Relaxed structures: Zr3CN2

In Zr3CN2, every Zr atom was replaced by Ti or Nb. Each began in the structure of Zr3CN2, and the atoms and the lattice relaxed within its symmetry.

Zr3CN2 (I4/mmm), relaxed in rev-vdW-DF2 (VASP):
{"group": "I4/mmm", "cell": {"a": 3.261, "c": 13.9}, "sites": [["C", "2a", 0, 0, 0], ["N", "4e", 0, 0, 0.3316], ["Zr", "2b", 0, 0, 0.5], ["Zr", "4e", 0, 0, 0.1645]]}

Ti3CN2 (I4/mmm), relaxed in rev-vdW-DF2 (VASP):
{"group": "I4/mmm", "cell": {"a": 3.006, "c": 12.822}, "sites": [["C", "2a", 0, 0, 0], ["N", "4e", 0, 0, 0.3323], ["Ti", "2b", 0, 0, 0.5], ["Ti", "4e", 0, 0, 0.1644]]}

Nb3CN2 (I4/mmm), relaxed in rev-vdW-DF2 (VASP):
{"group": "I4/mmm", "cell": {"a": 3.131, "c": 13.302}, "sites": [["C", "2a", 0, 0, 0], ["N", "4e", 0, 0, 0.3324], ["Nb", "2b", 0, 0, 0.5], ["Nb", "4e", 0, 0, 0.1617]]}

Ti3CN2 (I4/mmm), held on the lattice of Zr3CN2, relaxed in PBEsol (our DFT code):
{"group": "I4/mmm", "cell": {"a": 3.243, "c": 13.82}, "sites": [["C", "2a", 0, 0, 0], ["N", "4e", 0, 0, 0.3411], ["Ti", "2b", 0, 0, 0.5], ["Ti", "4e", 0, 0, 0.1527]]}

Ti3CN2 (I4/mmm), held on the lattice of Zr3CN2, relaxed in rev-vdW-DF2 (VASP):
{"group": "I4/mmm", "cell": {"a": 3.261, "c": 13.9}, "sites": [["C", "2a", 0, 0, 0], ["N", "4e", 0, 0, 0.3408], ["Ti", "2b", 0, 0, 0.5], ["Ti", "4e", 0, 0, 0.153]]}

Ti3CN2 (I4/mmm), held on the lattice of Zr3CN2, relaxed in r2SCAN (our DFT code):
{"group": "I4/mmm", "cell": {"a": 3.268, "c": 13.939}, "sites": [["C", "2a", 0, 0, 0], ["N", "4e", 0, 0, 0.3432], ["Ti", "2b", 0, 0, 0.5], ["Ti", "4e", 0, 0, 0.1501]]}
